WMoSe2Te2 (Pm)

The starting structure is that of MoTe2 (P2_1/m), with 1/2 of the Mo replaced by W and 1/2 of the Te replaced by Se in one ordered arrangement.

Method
PBE+D3(BJ): plane-wave DFT (VASP), gave the structure

Computing times, on virtual CPUs of a shared server
Method | k-points | One run
PBE+D3(BJ) (VASP) | 5×9×3 | 3.8 min on 4 CPUs
One run is the wall time to compute the 12-atom cell from scratch, at fixed geometry with those k-points, plus any analysis of its bands, orbitals and charges, which differs between methods.

The density of states is a broadened average over interpolated bands, and can be 20% or more from the value at the Fermi level itself. The k-mesh alone can make changes of about 3% in the density of states, so its trend here is hardly resolved.

Structure
data_WMoSe2Te2
_symmetry_space_group_name_H-M 'Pm'
_symmetry_Int_Tables_number 6
_cell_length_a 6.123
_cell_length_b 3.375
_cell_length_c 12.91
_cell_angle_alpha 90
_cell_angle_beta 90.12
_cell_angle_gamma 90
loop_
_atom_site_label
_atom_site_fract_x
_atom_site_fract_y
_atom_site_fract_z
Se1 0.3819 0.5 0.1058
Se2 0.8789 0 0.1505
Se3 0.6243 0.5 0.6505
Se4 0.1202 0 0.6048
Mo1 0.7718 0.5 0.0151
Mo2 0.1436 0 0.0008
Te1 0.5274 0 0.8871
Te2 0.0351 0.5 0.8467
Te3 0.4627 0 0.3422
Te4 0.9708 0.5 0.3852
W1 0.7255 0 0.5131
W2 0.3578 0.5 0.4982

Properties
Method | Formation energy (eV/atom) | Volume per atom (Å³) | Density of states within 0.4 eV of E_F (states/eV per atom)
PBE+D3(BJ) | −0.320 | 22.23 | 0.31

It has no band gap in PBE+D3(BJ).